HfZrLiZn (P4mm)

HfZrLiZn was modelled from HfZrPdZn (P4mm) by replacing Pd by Li.

How was it computed?
Structure relaxed by r2SCAN in our DFT code. Relaxed separately: PBEsol (our DFT code).

Computing times, on virtual CPUs of a shared AMD EPYC server
Method | k-points | One run
r2SCAN (our DFT code) | 12×12×6 | 62 s on 1 CPU
PBEsol (our DFT code) | 12×12×6 | 40 s on 1 CPU
SCAN+rVV10 (VASP) | 12×12×6 | not given
r2SCAN+SOC (our DFT code) | 12×12×6 | 1.7 min on 1 CPU
HSE06 (our DFT code) | 10×10×5 | 55 s on 4 CPUs
One run is the wall time to compute the 4-atom cell from scratch, at fixed geometry with those k-points, plus any analysis of its bands, orbitals and charges, which differs between methods.

The plasma energy is the unscreened one, from the bands' slopes on the Fermi surface, which was sampled on a fine grid of its own, and not on the k-mesh. It is not the plasmon's energy, which is shifted by transitions between bands. Among metals that have been measured, Drude fits to optical data mostly come within 10% of such values for simple and noble metals. They are up to about 40% lower for transition metals and their compounds, and lower still for strongly correlated ones. The mean over directions is a root mean square. Spin-orbit coupling can matter with Hf: in tests on metals with 5d elements, it lowered the plasma energy by 5% typically and 17% at most. The product ρλ of resistivity and mean free path follows from the Fermi surface alone, which was sampled on a fine grid of its own, and not on the k-mesh. It assumes one mean free path λ for all electrons, and gives neither ρ nor λ by itself. The smaller it is, the less resistivity a thin film's or wire's surfaces add. As a guide to real films it is rough: among metals that have been measured, fits to resistivity against thickness match it for some, and are larger for most, at times tenfold. The mean over directions is a harmonic one. Spin-orbit coupling can matter with Hf: in tests on W and Pt, it raised ρλ by 10 to 25%.

What does the calculation predict?
Property | r2SCAN | PBEsol
Formation energy (eV/atom) | 0.065 | 0.062
Volume per atom (Å³) | 18.15 | 17.61
Drude plasma energy (mean over directions), in eV | 3.63 | 3.75
Resistivity times mean free path, ρλ (mean over directions), in 10⁻¹⁶ Ω m² | 12.1 | 11.9

It has no band gap in r2SCAN, and the states at the Fermi level are mainly Zr d and Hf d. It has none in HSE06 either.

What is known of its stability?
At 0 K, PBEsol finds no imaginary vibration in a supercell of 128 atoms. In r2SCAN it is unstable against its elements.

Where are the atoms?
The crystal is tetragonal (P4mm). Its primitive cell in extended XYZ format, in Å:
4
Lattice="3.3009 0 0 0 3.3009 0 0 0 6.6631" pbc="T T T"
Zn 1.65 1.65 1.65
Zr 0 0 3.362
Li 1.65 1.65 5.057
Hf 0 0 0.019